Relaxed structures: RbKNb2O6

In RbKNb2O6, a fraction x of the Rb atoms was replaced by Cs. Every composition used one cell of 20 atoms with 2 of these sites, and the atoms and the lattice relaxed.

RbKNb2O6 (P4/mmm), relaxed in r2SCAN+rVV10:
{"group": "P4/mmm", "cell": {"a": 5.67, "c": 4.008}, "sites": [["K", "1a", 0, 0, 0], ["Nb", "2e", 0, 0.5, 0.5], ["O", "2f", 0, 0.5, 0], ["O", "4k", 0.2478, 0.2478, 0.5], ["Rb", "1c", 0.5, 0.5, 0]]}

CsRbK2Nb4O12 (I4/mmm), unstable to distortion according to a learned potential, relaxed in PBEsol:
{"group": "I4/mmm", "cell": {"a": 8.051, "c": 8.046}, "sites": [["Cs", "2a", 0, 0, 0], ["K", "4c", 0, 0.5, 0], ["Nb", "8f", 0.25, 0.25, 0.25], ["O", "8h", 0.2482, 0.2482, 0.5], ["O", "16n", 0, 0.2537, 0.2519], ["Rb", "2b", 0, 0, 0.5]]}

CsRbK2Nb4O12 (I4/mmm), unstable to distortion according to a learned potential, relaxed in r2SCAN+rVV10:
{"group": "I4/mmm", "cell": {"a": 8.06, "c": 8.054}, "sites": [["Cs", "2a", 0, 0, 0], ["K", "4c", 0, 0.5, 0], ["Nb", "8f", 0.25, 0.25, 0.25], ["O", "8h", 0.248, 0.248, 0.5], ["O", "16n", 0, 0.2541, 0.2521], ["Rb", "2b", 0, 0, 0.5]]}

CsKNb2O6 (P4/mmm), relaxed in PBEsol:
{"group": "P4/mmm", "cell": {"a": 5.721, "c": 4.039}, "sites": [["Cs", "1c", 0.5, 0.5, 0], ["K", "1a", 0, 0, 0], ["Nb", "2e", 0, 0.5, 0.5], ["O", "2f", 0, 0.5, 0], ["O", "4k", 0.2446, 0.2446, 0.5]]}

CsKNb2O6 (P4/mmm), relaxed in r2SCAN+rVV10:
{"group": "P4/mmm", "cell": {"a": 5.729, "c": 4.044}, "sites": [["Cs", "1c", 0.5, 0.5, 0], ["K", "1a", 0, 0, 0], ["Nb", "2e", 0, 0.5, 0.5], ["O", "2f", 0, 0.5, 0], ["O", "4k", 0.244, 0.244, 0.5]]}
